Relaxed structures: MgZn5S3Se3

Biaxial strain was applied to MgZn5S3Se3 in the (0001) plane. Positive strain is tensile. The atoms and the rest of the lattice relaxed, so that the only stress is the imposed one.

MgZn5S3Se3 (P3m1), relaxed in OFR2 (VASP):
{"group": "P3m1", "cell": {"a": 3.916, "c": 19.285}, "sites": [["Mg", "1a", 0, 0, 0.496], ["S", "1c", "2/3", "1/3", 0.1245], ["S", "1c", "2/3", "1/3", 0.4533], ["S", "1c", "2/3", "1/3", 0.7955], ["Se", "1a", 0, 0, 0.2879], ["Se", "1a", 0, 0, 0.629], ["Se", "1a", 0, 0, 0.9589], ["Zn", "1a", 0, 0, 0.161], ["Zn", "1a", 0, 0, 0.832], ["Zn", "1c", "2/3", "1/3", 0.0039], ["Zn", "1c", "2/3", "1/3", 0.333], ["Zn", "1c", "2/3", "1/3", 0.6749]]}

MgZn5S3Se3 (P3m1), -1.2% biaxial strain in the (0001) plane, relaxed in r2SCAN (our DFT code):
{"group": "P3m1", "cell": {"a": 3.89, "c": 19.53}, "sites": [["Mg", "1a", 0, 0, 0.4967], ["S", "1c", "2/3", "1/3", 0.1239], ["S", "1c", "2/3", "1/3", 0.4525], ["S", "1c", "2/3", "1/3", 0.795], ["Se", "1a", 0, 0, 0.2873], ["Se", "1a", 0, 0, 0.6288], ["Se", "1a", 0, 0, 0.9584], ["Zn", "1a", 0, 0, 0.1615], ["Zn", "1a", 0, 0, 0.8326], ["Zn", "1c", "2/3", "1/3", 0.0044], ["Zn", "1c", "2/3", "1/3", 0.3334], ["Zn", "1c", "2/3", "1/3", 0.6757]]}

MgZn5S3Se3 (P3m1), -1.2% biaxial strain in the (0001) plane, relaxed in PBEsol (our DFT code):
{"group": "P3m1", "cell": {"a": 3.867, "c": 19.448}, "sites": [["Mg", "1a", 0, 0, 0.4969], ["S", "1c", "2/3", "1/3", 0.1238], ["S", "1c", "2/3", "1/3", 0.4517], ["S", "1c", "2/3", "1/3", 0.7954], ["Se", "1a", 0, 0, 0.2867], ["Se", "1a", 0, 0, 0.6294], ["Se", "1a", 0, 0, 0.9584], ["Zn", "1a", 0, 0, 0.1611], ["Zn", "1a", 0, 0, 0.8328], ["Zn", "1c", "2/3", "1/3", 0.0046], ["Zn", "1c", "2/3", "1/3", 0.3329], ["Zn", "1c", "2/3", "1/3", 0.6764]]}

MgZn5S3Se3 (P3m1), -1.2% biaxial strain in the (0001) plane, relaxed in OFR2 (VASP):
{"group": "P3m1", "cell": {"a": 3.869, "c": 19.45}, "sites": [["Mg", "1a", 0, 0, 0.4969], ["S", "1c", "2/3", "1/3", 0.1238], ["S", "1c", "2/3", "1/3", 0.4526], ["S", "1c", "2/3", "1/3", 0.795], ["Se", "1a", 0, 0, 0.2871], ["Se", "1a", 0, 0, 0.6286], ["Se", "1a", 0, 0, 0.9581], ["Zn", "1a", 0, 0, 0.1614], ["Zn", "1a", 0, 0, 0.8325], ["Zn", "1c", "2/3", "1/3", 0.0046], ["Zn", "1c", "2/3", "1/3", 0.3335], ["Zn", "1c", "2/3", "1/3", 0.6758]]}

MgZn5S3Se3 (P3m1), +1.2% biaxial strain in the (0001) plane, relaxed in r2SCAN (our DFT code):
{"group": "P3m1", "cell": {"a": 3.984, "c": 19.241}, "sites": [["Mg", "1a", 0, 0, 0.4952], ["S", "1c", "2/3", "1/3", 0.125], ["S", "1c", "2/3", "1/3", 0.454], ["S", "1c", "2/3", "1/3", 0.7958], ["Se", "1a", 0, 0, 0.2888], ["Se", "1a", 0, 0, 0.6296], ["Se", "1a", 0, 0, 0.9595], ["Zn", "1a", 0, 0, 0.1606], ["Zn", "1a", 0, 0, 0.8314], ["Zn", "1c", "2/3", "1/3", 0.0033], ["Zn", "1c", "2/3", "1/3", 0.3326], ["Zn", "1c", "2/3", "1/3", 0.6742]]}

MgZn5S3Se3 (P3m1), +1.2% biaxial strain in the (0001) plane, relaxed in PBEsol (our DFT code):
{"group": "P3m1", "cell": {"a": 3.961, "c": 19.144}, "sites": [["Mg", "1a", 0, 0, 0.4953], ["S", "1c", "2/3", "1/3", 0.125], ["S", "1c", "2/3", "1/3", 0.4533], ["S", "1c", "2/3", "1/3", 0.7963], ["Se", "1a", 0, 0, 0.2883], ["Se", "1a", 0, 0, 0.6303], ["Se", "1a", 0, 0, 0.9596], ["Zn", "1a", 0, 0, 0.1602], ["Zn", "1a", 0, 0, 0.8315], ["Zn", "1c", "2/3", "1/3", 0.0034], ["Zn", "1c", "2/3", "1/3", 0.3322], ["Zn", "1c", "2/3", "1/3", 0.6748]]}

MgZn5S3Se3 (P3m1), +1.2% biaxial strain in the (0001) plane, relaxed in OFR2 (VASP):
{"group": "P3m1", "cell": {"a": 3.963, "c": 19.124}, "sites": [["Mg", "1a", 0, 0, 0.495], ["S", "1c", "2/3", "1/3", 0.1252], ["S", "1c", "2/3", "1/3", 0.454], ["S", "1c", "2/3", "1/3", 0.7959], ["Se", "1a", 0, 0, 0.2887], ["Se", "1a", 0, 0, 0.6294], ["Se", "1a", 0, 0, 0.9596], ["Zn", "1a", 0, 0, 0.1606], ["Zn", "1a", 0, 0, 0.8315], ["Zn", "1c", "2/3", "1/3", 0.0034], ["Zn", "1c", "2/3", "1/3", 0.3325], ["Zn", "1c", "2/3", "1/3", 0.6742]]}

MgZn5S3Se3 (P3m1), +2.4% biaxial strain in the (0001) plane, relaxed in r2SCAN (our DFT code):
{"group": "P3m1", "cell": {"a": 4.031, "c": 19.099}, "sites": [["Mg", "1a", 0, 0, 0.4944], ["S", "1c", "2/3", "1/3", 0.1255], ["S", "1c", "2/3", "1/3", 0.4547], ["S", "1c", "2/3", "1/3", 0.7961], ["Se", "1a", 0, 0, 0.2895], ["Se", "1a", 0, 0, 0.63], ["Se", "1a", 0, 0, 0.9601], ["Zn", "1a", 0, 0, 0.1603], ["Zn", "1a", 0, 0, 0.8308], ["Zn", "1c", "2/3", "1/3", 0.0027], ["Zn", "1c", "2/3", "1/3", 0.3323], ["Zn", "1c", "2/3", "1/3", 0.6735]]}

MgZn5S3Se3 (P3m1), +2.4% biaxial strain in the (0001) plane, relaxed in PBEsol (our DFT code):
{"group": "P3m1", "cell": {"a": 4.008, "c": 18.996}, "sites": [["Mg", "1a", 0, 0, 0.4945], ["S", "1c", "2/3", "1/3", 0.1256], ["S", "1c", "2/3", "1/3", 0.4541], ["S", "1c", "2/3", "1/3", 0.7966], ["Se", "1a", 0, 0, 0.2891], ["Se", "1a", 0, 0, 0.6307], ["Se", "1a", 0, 0, 0.9602], ["Zn", "1a", 0, 0, 0.1598], ["Zn", "1a", 0, 0, 0.8308], ["Zn", "1c", "2/3", "1/3", 0.0028], ["Zn", "1c", "2/3", "1/3", 0.3319], ["Zn", "1c", "2/3", "1/3", 0.674]]}

MgZn5S3Se3 (P3m1), +2.4% biaxial strain in the (0001) plane, relaxed in OFR2 (VASP):
{"group": "P3m1", "cell": {"a": 4.01, "c": 18.948}, "sites": [["Mg", "1a", 0, 0, 0.4941], ["S", "1c", "2/3", "1/3", 0.1262], ["S", "1c", "2/3", "1/3", 0.455], ["S", "1c", "2/3", "1/3", 0.7959], ["Se", "1a", 0, 0, 0.2899], ["Se", "1a", 0, 0, 0.6295], ["Se", "1a", 0, 0, 0.9602], ["Zn", "1a", 0, 0, 0.1605], ["Zn", "1a", 0, 0, 0.8305], ["Zn", "1c", "2/3", "1/3", 0.003], ["Zn", "1c", "2/3", "1/3", 0.3324], ["Zn", "1c", "2/3", "1/3", 0.6727]]}

MgZn5S3Se3 (P3m1), +2.4% biaxial strain in the (0001) plane, other dimensions held, relaxed in r2SCAN (our DFT code):
{"group": "P3m1", "cell": {"a": 4.031, "c": 19.385}, "sites": [["Mg", "1a", 0, 0, 0.4949], ["S", "1c", "2/3", "1/3", 0.125], ["S", "1c", "2/3", "1/3", 0.454], ["S", "1c", "2/3", "1/3", 0.7958], ["Se", "1a", 0, 0, 0.289], ["Se", "1a", 0, 0, 0.6299], ["Se", "1a", 0, 0, 0.9597], ["Zn", "1a", 0, 0, 0.1607], ["Zn", "1a", 0, 0, 0.8314], ["Zn", "1c", "2/3", "1/3", 0.0031], ["Zn", "1c", "2/3", "1/3", 0.3325], ["Zn", "1c", "2/3", "1/3", 0.6741]]}

MgZn5S3Se3 (P3m1), +2.4% biaxial strain in the (0001) plane, other dimensions held, relaxed in PBEsol (our DFT code):
{"group": "P3m1", "cell": {"a": 4.008, "c": 19.295}, "sites": [["Mg", "1a", 0, 0, 0.495], ["S", "1c", "2/3", "1/3", 0.1249], ["S", "1c", "2/3", "1/3", 0.4532], ["S", "1c", "2/3", "1/3", 0.7963], ["Se", "1a", 0, 0, 0.2885], ["Se", "1a", 0, 0, 0.6305], ["Se", "1a", 0, 0, 0.9598], ["Zn", "1a", 0, 0, 0.1603], ["Zn", "1a", 0, 0, 0.8315], ["Zn", "1c", "2/3", "1/3", 0.0032], ["Zn", "1c", "2/3", "1/3", 0.332], ["Zn", "1c", "2/3", "1/3", 0.6747]]}

MgZn5S3Se3 (P3m1), +2.4% biaxial strain in the (0001) plane, other dimensions held, relaxed in OFR2 (VASP):
{"group": "P3m1", "cell": {"a": 4.01, "c": 19.286}, "sites": [["Mg", "1a", 0, 0, 0.4949], ["S", "1c", "2/3", "1/3", 0.1251], ["S", "1c", "2/3", "1/3", 0.454], ["S", "1c", "2/3", "1/3", 0.7959], ["Se", "1a", 0, 0, 0.2889], ["Se", "1a", 0, 0, 0.6297], ["Se", "1a", 0, 0, 0.9597], ["Zn", "1a", 0, 0, 0.1606], ["Zn", "1a", 0, 0, 0.8314], ["Zn", "1c", "2/3", "1/3", 0.0033], ["Zn", "1c", "2/3", "1/3", 0.3324], ["Zn", "1c", "2/3", "1/3", 0.6741]]}
